Relaxed structures: LaAu2

One point defect at a time was put into LaAu2: La vacancy; Au vacancy; H interstitial. The perfect cell has 24 atoms. Its lattice was held, and the atoms relaxed.

LaAu2 (Imma), relaxed in PBE (Quantum ESPRESSO):
{"group": "Imma", "cell": {"a": 4.727, "b": 7.399, "c": 8.402}, "sites": [["Au", "8h", 0, 0.027, 0.1637], ["La", "4e", 0, 0.25, 0.526]]}

A neutral La vacancy in LaAu2 (Imma), 24-atom cell, relaxed in PBE (Quantum ESPRESSO):
{"group": "Fmm2", "cell": {"a": 9.453, "b": 14.798, "c": 16.805}, "sites": [["Au", "8c", 0, 0.1043, 0.2949], ["Au", "8c", 0, 0.1066, 0.7918], ["Au", "8c", 0, 0.1317, 0.955], ["Au", "8c", 0, 0.1491, 0.4566], ["Au", "16e", 0.2451, 0.1441, 0.043], ["Au", "16e", 0.2478, 0.1135, 0.2065], ["La", "4a", 0, 0, 0.1138], ["La", "8b", 0.25, 0.25, 0.3575], ["La", "8c", 0, 0.2361, 0.6356], ["La", "8d", 0.2435, 0, 0.3949]]}

A neutral Au vacancy in LaAu2 (Imma), 24-atom cell, relaxed in PBE (Quantum ESPRESSO):
23
Lattice="4.7266 -7.3992 0 4.7266 7.3992 0 4.7266 0 8.4023" pbc="T T T"
La 2.363 -1.877 0.121
La 7.09 -1.875 0.176
Au 4.735 -3.852 1.379
Au 4.718 3.547 1.379
Au 4.549 0.124 1.492
Au 9.631 0.124 1.492
Au 7.09 -3.777 2.83
Au 7.09 0.142 2.773
Au 7.09 3.571 2.808
La 4.737 -1.875 4.079
La 9.443 -1.875 4.079
La 4.724 1.865 4.32
La 9.456 1.865 4.32
Au 11.816 -0.094 5.373
Au 7.09 -3.575 5.593
Au 7.09 -0.131 5.584
Au 7.09 3.817 5.571
Au 9.459 -3.563 7.022
Au 4.679 -0.132 7.044
Au 9.5 -0.132 7.044
Au 9.447 3.836 7.022
La 7.09 1.871 8.229
La 11.816 1.859 8.274

A neutral H interstitial in LaAu2 (Imma), 24-atom cell, relaxed in PBE (Quantum ESPRESSO):
{"group": "Fmm2", "cell": {"a": 9.453, "b": 14.798, "c": 16.805}, "sites": [["Au", "8c", 0, 0.1088, 0.7058], ["Au", "8c", 0, 0.1103, 0.2096], ["Au", "8c", 0, 0.1401, 0.0454], ["Au", "8c", 0, 0.1436, 0.5431], ["Au", "16e", 0.2482, 0.1106, 0.7936], ["Au", "16e", 0.2498, 0.1414, 0.4567], ["H", "4a", 0, 0, 0.0384], ["La", "4a", 0, 0, 0.3906], ["La", "4a", 0, 0, 0.8903], ["La", "8b", 0.25, 0.25, 0.1394], ["La", "8c", 0, 0.25, 0.8607], ["La", "8d", 0.2459, 0, 0.1085]]}
